Relaxed structures: InAlN2

One point defect at a time was put into InAlN2: Al vacancy; In vacancy. The perfect cell has 32 atoms. Its lattice was held, and the atoms relaxed.

A neutral Al vacancy in InAlN2 (Pmc21), 32-atom cell, spin-polarized, relaxed in PBE (Quantum ESPRESSO):
31
Lattice="0 5.8117 5.4204 0 -5.8117 5.4204 6.6414 0 5.4204" pbc="T T T"
N 0 2.121 2.192
Al 0 -1.957 2.672
In 1.701 1.002 2.705
N 0 -1.927 4.536
N 0 3.709 4.639
N 4.666 0.954 4.806
N 1.628 1.083 4.914
In 1.672 -1.054 5.446
In 4.975 -1.033 5.434
Al 0 1.964 5.402
Al 3.237 1.986 5.441
N 3.328 -3.667 7.321
N 0 2.133 7.312
N 3.313 2.145 7.321
N 1.658 -1.082 7.626
N 4.965 -1.103 7.608
N 1.676 4.709 7.608
Al 3.309 -1.964 8.145
In 4.941 1.002 8.125
In 1.647 1.053 8.131
Al 3.332 3.847 8.145
Al 0 -1.908 8.162
N 3.315 -2.133 10.034
N 3.326 3.678 10.034
N 1.975 0.954 10.226
N 5.013 1.083 10.334
In 4.969 -1.054 10.867
In 1.667 -1.033 10.854
Al 3.404 1.986 10.861
N 4.984 -1.082 13.046
In 4.994 1.053 13.552

A neutral In vacancy in InAlN2 (Pmc21), 32-atom cell, spin-polarized, relaxed in PBE (Quantum ESPRESSO):
31
Lattice="0 5.8117 5.4204 0 -5.8117 5.4204 6.6414 0 5.4204" pbc="T T T"
N 0.006 3.708 4.628
N 1.66 1.126 5.139
Al 0.019 -3.837 5.395
In 1.66 -1.008 5.372
In 4.979 -1.018 5.433
Al 3.348 1.994 5.437
N 3.374 -3.608 7.264
N 3.39 2.094 7.346
N 1.66 -1.087 7.602
N 4.968 -1.108 7.625
N 1.66 4.465 7.566
Al 6.592 -2.003 8.149
In 1.66 1.027 8.079
In 5.097 0.992 8.149
Al 3.37 3.809 8.149
Al 0.039 -1.955 8.158
Al 3.281 -1.955 8.158
N 3.315 -2.104 10.049
N 6.633 -2.11 10.031
N 3.329 3.702 10.031
N 4.985 -4.709 10.327
N 1.66 1.111 10.289
N 4.977 1.102 10.327
Al 3.302 1.975 10.815
In 1.66 -0.976 10.867
In 4.983 -1.018 10.853
Al 6.614 1.994 10.857
N 6.588 -3.608 12.685
N 6.572 2.094 12.766
N 4.994 -1.108 13.045
In 4.865 0.992 13.569
